Monoclinic CdZnGa4O8 from first principles

The starting structure is that of CdIn2O4 (Imma), with half of the Cd replaced by Zn and In replaced by Ga in one ordered arrangement.

The geometry is from PBE (VASP, 520 eV cutoff) under symmetry constraints. Single-point runs followed with the hybrid HSE06@PBE (GPAW). Values from the machine-learned potential SevenNet-0 follow a separate relaxation.

Computing times, on virtual CPUs of a shared server
Method | k-points | One run
PBE (VASP) | 5×5×5 | not given
r2SCAN+D3(BJ) (GPAW) | 5×5×5 | 9.3 min on 8 CPUs
HSE06@PBE (GPAW) | 3×3×3 | 4.5 min on 4 CPUs
SevenNet-0 | n/a | under 1 s on 1 CPU
One run is the wall time to compute the 14-atom cell from scratch, at fixed geometry with those k-points, plus any analysis of its bands, orbitals and charges, which differs between methods.

data_CdZnGa4O8
_symmetry_space_group_name_H-M 'C2/m'
_symmetry_Int_Tables_number 12
_cell_length_a 10.413
_cell_length_b 6.151
_cell_length_c 5.995
_cell_angle_alpha 90
_cell_angle_beta 124.2
_cell_angle_gamma 90
loop_
_atom_site_label
_atom_site_fract_x
_atom_site_fract_y
_atom_site_fract_z
O1 0.7455 0 0.2539
O2 0.2607 0 0.282
O3 0.0192 0.2532 0.2839
Zn1 0 0 0.5
Ga1 0.3885 0 0.1432
Ga2 0.25 0.25 0.5
Cd1 0 0 0

Zn has 6 O at 2.11 to 2.19 Å; Cd has 6 O at 2.23 to 2.25 Å.

Property | Method and value
Band gap (eV) | PBE gives 0.75, HSE06@PBE gives 2.33
Formation energy (eV/atom) | PBE gives −1.600, SevenNet-0 gives −1.644
Volume per atom (Å³) | PBE gives 11.34, SevenNet-0 gives 11.32
Bulk modulus (GPa) | SevenNet-0 gives 174
Harmonic-mean electron mass (m_e) | PBE gives 0.183
Highest TO phonon at Γ (cm⁻¹) | PBE gives 646, SevenNet-0 gives 657

In PBE the gap is direct; the valence edge is mainly O p; the conduction edge is mainly Ga s and O s. The tight-binding model GFN1-xTB disagrees on the bulk modulus, giving 97 GPa.

At 0 K, PBE finds no imaginary vibration at the zone centre.